Computed properties of Nd2NiSnO6 (P4/mmm)

This crystal was derived from La2CoSnO6 (P4/mmm; itself made from LaTiO3 by substitution) by replacing Co by Ni, then replacing La by Nd.

Method
The geometry is from PBEsol (VASP, 520 eV cutoff) under symmetry constraints. Single-point runs followed with LAK (VASP). Values from the machine-learned potential SevenNet-0 follow a separate relaxation.

Computing times, on virtual CPUs of a shared Intel Xeon server
Method | k-points | One run
PBEsol (VASP) | 8×8×4 | 4 min on 6 CPUs
LAK (VASP) | 8×8×4 | 53 min on 2 CPUs
HSEsol (VASP) | 5×5×2 | 20 min on 16 CPUs
SevenNet-0 | n/a | under 1 s on 1 CPU
One run is the wall time to compute the 10-atom cell from scratch, at fixed geometry with those k-points, plus any analysis of its bands, orbitals and charges, which differs between methods.

A machine-learned potential finds that this structure, once disturbed, distorts and gains at least 217 meV per atom. PBEsol often misses the gap of magnetic compounds like this one. PBEsol: Without U the 4f levels lie too near the Fermi level. LAK: Without U the 4f levels lie too near the Fermi level. The density of states is a broadened average over interpolated bands, and can be 20% or more from the value at the Fermi level itself. The spins were started parallel, and another order may lie lower.

Structure
data_Nd2NiSnO6
_symmetry_space_group_name_H-M 'P4/mmm'
_symmetry_Int_Tables_number 123
_cell_length_a 3.922
_cell_length_b 3.922
_cell_length_c 7.833
_cell_angle_alpha 90
_cell_angle_beta 90
_cell_angle_gamma 90
loop_
_atom_site_label
_atom_site_fract_x
_atom_site_fract_y
_atom_site_fract_z
O1 0.5 0.5 0.24
O2 0 0.5 0
O3 0 0.5 0.5
Ni1 0.5 0.5 0
Sn1 0.5 0.5 0.5
Nd1 0 0 0.216

Properties
Property | Method and value
Formation energy (eV/atom) | PBEsol gives −2.257
Spin moment per atom (μB) | PBEsol gives 0.65, LAK gives 0.80
Volume per atom (Å³) | PBEsol gives 12.05, SevenNet-0 gives 12.81
Density of states at E_F (states/eV per atom) | PBEsol gives 0.70, LAK gives 0.46

It has no band gap in PBEsol, and the states at the Fermi level are mainly Nd f.

Stability
At 0 K, SevenNet-0 finds it unstable, with imaginary vibration at the zone centre (down to 198i cm⁻¹).